Tetragonal RbMgBi from first principles

RbMgBi was derived from KMgBi (P4/nmm) by replacing K by Rb.

How was it computed?
r2SCAN: meta-GGA DFT (our DFT code), gave the structure
PBE0: hybrid DFT (VASP), at the r2SCAN geometry
PBEsol: plane-wave DFT (VASP), relaxed for itself
PET-OMAD-S: machine-learned potential, relaxed for itself

Computing times, on virtual CPUs of a shared Intel Xeon (Granite Rapids) server
Method | k-points | One run
r2SCAN (our DFT code) | 6×6×3 | 46 s on 1 CPU
r2SCAN (VASP) | 6×6×3 | not given
PBEsol (VASP) | 6×6×3 | not given
revTPSS (VASP) | 6×6×3 | not given
PBE0 (VASP) | 3×3×2 | not given
PET-OMAD-S | n/a | under 1 s on 1 CPU
One run is the wall time to compute the 6-atom cell from scratch, at fixed geometry with those k-points, plus any analysis of its bands, orbitals and charges, which differs between methods.

Spin-orbit coupling is left out of the properties listed below, though the crystal holds Bi.

Where are the atoms?
The crystal is tetragonal (P4/nmm). Its primitive cell in extended XYZ format, in Å:
6
Lattice="4.9761 0 0 0 4.9761 0 0 0 8.7229" pbc="T T T"
Mg 0 0 0
Mg 2.488 2.488 0
Rb 0 2.488 3.05
Rb 2.488 0 5.673
Bi 0 2.488 7.036
Bi 2.488 0 1.687

What is known of its stability?
At 0 K, PBEsol finds no imaginary vibration at the zone centre.

What does the calculation predict?
Band gap (eV): r2SCAN gives 0.84, PBE0 gives 1.52, PBEsol gives 0.37
Formation energy (eV/atom): r2SCAN gives −0.619, PBEsol gives −0.495, PET-OMAD-S gives −0.492
Volume per atom (Å³): r2SCAN gives 36.00, PBEsol gives 35.08, PET-OMAD-S gives 35.03
Bulk modulus (GPa): r2SCAN gives 20, PBEsol gives 20, PET-OMAD-S gives 18
Harmonic-mean electron mass (m_e): r2SCAN gives 0.096, PBEsol gives 0.056
Harmonic-mean hole mass (m_e): PBEsol gives 0.40
Shear modulus (GPa): r2SCAN gives 13, PBEsol gives 13, PET-OMAD-S gives 11

In r2SCAN the gap is nearly direct; the valence edge is mainly Bi p; the conduction edge is mainly Rb s and Bi s.